Relaxed structures: Ni4SiGe3

In Ni4SiGe3, every Ni atom was replaced by Co, Pd or Ir. Each began in the structure of Ni4SiGe3, and the atoms and the lattice relaxed within its symmetry.

Co4SiGe3 (Pm), relaxed in PBEsol (VASP):
{"group": "Pm", "cell": {"a": 5.347, "b": 3.063, "c": 6.024, "beta": 90.13}, "sites": [["Co", "1a", 0.5067, 0, 0.703], ["Co", "1a", 0.9999, 0, 0.807], ["Co", "1b", 0.501, 0.5, 0.294], ["Co", "1b", 0.9884, 0.5, 0.1951], ["Ge", "1a", 0.1973, 0, 0.4333], ["Ge", "1b", 0.3078, 0.5, 0.9364], ["Ge", "1b", 0.8057, 0.5, 0.5658], ["Si", "1a", 0.6931, 0, 0.0653]]}

Co4SiGe3 (Pm), relaxed in LDA (SIESTA):
{"group": "Pm", "cell": {"a": 5.338, "b": 3.051, "c": 5.947, "beta": 90.08}, "sites": [["Co", "1a", 0.5076, 0, 0.7013], ["Co", "1a", 0.9999, 0, 0.8097], ["Co", "1b", 0.5015, 0.5, 0.2953], ["Co", "1b", 0.9866, 0.5, 0.1932], ["Ge", "1a", 0.1973, 0, 0.4316], ["Ge", "1b", 0.308, 0.5, 0.9353], ["Ge", "1b", 0.807, 0.5, 0.5674], ["Si", "1a", 0.6922, 0, 0.0663]]}

Pd4SiGe3 (Pm), relaxed in LDA (SIESTA):
{"group": "Pm", "cell": {"a": 5.72, "b": 3.467, "c": 6.188, "beta": 90.07}, "sites": [["Ge", "1a", 0.1852, 0, 0.5781], ["Ge", "1b", 0.317, 0.5, 0.0746], ["Ge", "1b", 0.8188, 0.5, 0.4221], ["Pd", "1a", 0, 0, 0.182], ["Pd", "1a", 0.508, 0, 0.3077], ["Pd", "1b", 0.5021, 0.5, 0.696], ["Pd", "1b", 0.9844, 0.5, 0.8154], ["Si", "1a", 0.6845, 0, 0.924]]}

Ir4SiGe3 (Pm), relaxed in PBEsol (VASP):
{"group": "Pm", "cell": {"a": 5.565, "b": 3.461, "c": 6.269, "beta": 90.08}, "sites": [["Ge", "1a", 0.1905, 0, 0.4266], ["Ge", "1b", 0.3128, 0.5, 0.927], ["Ge", "1b", 0.8115, 0.5, 0.574], ["Ir", "1a", 0.0013, 0, 0.8033], ["Ir", "1a", 0.5067, 0, 0.7084], ["Ir", "1b", 0.4999, 0.5, 0.2874], ["Ir", "1b", 0.99, 0.5, 0.2001], ["Si", "1a", 0.6873, 0, 0.0731]]}

Ir4SiGe3 (Pm), relaxed in LDA (SIESTA):
{"group": "Pm", "cell": {"a": 5.56, "b": 3.445, "c": 6.235, "beta": 90.1}, "sites": [["Ge", "1a", 0.1893, 0, 0.4263], ["Ge", "1b", 0.3141, 0.5, 0.9263], ["Ge", "1b", 0.8132, 0.5, 0.5744], ["Ir", "1a", 0.0006, 0, 0.8067], ["Ir", "1a", 0.5072, 0, 0.7058], ["Ir", "1b", 0.5003, 0.5, 0.2892], ["Ir", "1b", 0.9892, 0.5, 0.1974], ["Si", "1a", 0.6861, 0, 0.0739]]}

Ir4SiGe3 (Pm), held on the lattice of Ni4SiGe3, relaxed in r2SCAN (VASP):
{"group": "Pm", "cell": {"a": 5.288, "b": 3.397, "c": 5.762, "beta": 90.02}, "sites": [["Ge", "1a", 0.1762, 0, 0.5804], ["Ge", "1b", 0.3271, 0.5, 0.0803], ["Ge", "1b", 0.8255, 0.5, 0.4188], ["Ir", "1a", 0.0106, 0, 0.1874], ["Ir", "1a", 0.5149, 0, 0.3038], ["Ir", "1b", 0.4907, 0.5, 0.6988], ["Ir", "1b", 0.9816, 0.5, 0.8105], ["Si", "1a", 0.6733, 0, 0.9199]]}

Ir4SiGe3 (Pm), held on the lattice of Ni4SiGe3, relaxed in PBEsol (VASP):
{"group": "Pm", "cell": {"a": 5.288, "b": 3.393, "c": 5.707, "beta": 90.04}, "sites": [["Ge", "1a", 0.1749, 0, 0.582], ["Ge", "1b", 0.3283, 0.5, 0.0818], ["Ge", "1b", 0.8269, 0.5, 0.4172], ["Ir", "1a", 0.0126, 0, 0.1854], ["Ir", "1a", 0.517, 0, 0.3061], ["Ir", "1b", 0.4888, 0.5, 0.6964], ["Ir", "1b", 0.9792, 0.5, 0.8126], ["Si", "1a", 0.6722, 0, 0.9184]]}

Ir4SiGe3 (Pm), held on the lattice of Ni4SiGe3, relaxed in LDA (SIESTA):
{"group": "Pm", "cell": {"a": 5.259, "b": 3.368, "c": 5.632, "beta": 90.11}, "sites": [["Ge", "1a", 0.1732, 0, 0.5833], ["Ge", "1b", 0.3301, 0.5, 0.0833], ["Ge", "1b", 0.8293, 0.5, 0.4155], ["Ir", "1a", 0.0133, 0, 0.1826], ["Ir", "1a", 0.5184, 0, 0.3083], ["Ir", "1b", 0.4883, 0.5, 0.695], ["Ir", "1b", 0.9772, 0.5, 0.8146], ["Si", "1a", 0.6702, 0, 0.9173]]}
